Relaxed structures: TaMo3

In TaMo3, every Ta atom was replaced by Ti or Nb. Each began in the structure of TaMo3, and the atoms and the lattice relaxed within its symmetry.

TaMo3 (Immm), relaxed in r2SCAN:
{"group": "Immm", "cell": {"a": 3.187, "b": 4.497, "c": 18.023}, "sites": [["Mo", "2b", 0, 0.5, 0.5], ["Mo", "2d", 0, 0.5, 0], ["Mo", "4i", 0, 0, 0.3744], ["Mo", "4j", 0, 0.5, 0.2477], ["Ta", "4i", 0, 0, 0.1246]]}

TaMo3 (Immm), relaxed in HSE06:
{"group": "Immm", "cell": {"a": 3.173, "b": 4.474, "c": 17.992}, "sites": [["Mo", "2b", 0, 0.5, 0.5], ["Mo", "2d", 0, 0.5, 0], ["Mo", "4i", 0, 0, 0.3742], ["Mo", "4j", 0, 0.5, 0.2473], ["Ta", "4i", 0, 0, 0.1245]]}

TaMo3 (Immm), relaxed in HSE03:
{"group": "Immm", "cell": {"a": 3.174, "b": 4.478, "c": 17.995}, "sites": [["Mo", "2b", 0, 0.5, 0.5], ["Mo", "2d", 0, 0.5, 0], ["Mo", "4i", 0, 0, 0.3743], ["Mo", "4j", 0, 0.5, 0.2474], ["Ta", "4i", 0, 0, 0.1245]]}

TiMo3 (Immm), relaxed in HSE03:
{"group": "Immm", "cell": {"a": 3.136, "b": 4.436, "c": 17.702}, "sites": [["Mo", "2b", 0, 0.5, 0.5], ["Mo", "2d", 0, 0.5, 0], ["Mo", "4i", 0, 0, 0.374], ["Mo", "4j", 0, 0.5, 0.246], ["Ti", "4i", 0, 0, 0.1239]]}

NbMo3 (Immm), relaxed in PBEsol:
{"group": "Immm", "cell": {"a": 3.162, "b": 4.469, "c": 17.893}, "sites": [["Mo", "2b", 0, 0.5, 0.5], ["Mo", "2d", 0, 0.5, 0], ["Mo", "4i", 0, 0, 0.3746], ["Mo", "4j", 0, 0.5, 0.2484], ["Nb", "4i", 0, 0, 0.1246]]}

NbMo3 (Immm), relaxed in HSE06:
{"group": "Immm", "cell": {"a": 3.168, "b": 4.47, "c": 17.983}, "sites": [["Mo", "2b", 0, 0.5, 0.5], ["Mo", "2d", 0, 0.5, 0], ["Mo", "4i", 0, 0, 0.3744], ["Mo", "4j", 0, 0.5, 0.2479], ["Nb", "4i", 0, 0, 0.1244]]}

NbMo3 (Immm), relaxed in HSE03:
{"group": "Immm", "cell": {"a": 3.169, "b": 4.475, "c": 17.983}, "sites": [["Mo", "2b", 0, 0.5, 0.5], ["Mo", "2d", 0, 0.5, 0], ["Mo", "4i", 0, 0, 0.3745], ["Mo", "4j", 0, 0.5, 0.248], ["Nb", "4i", 0, 0, 0.1244]]}
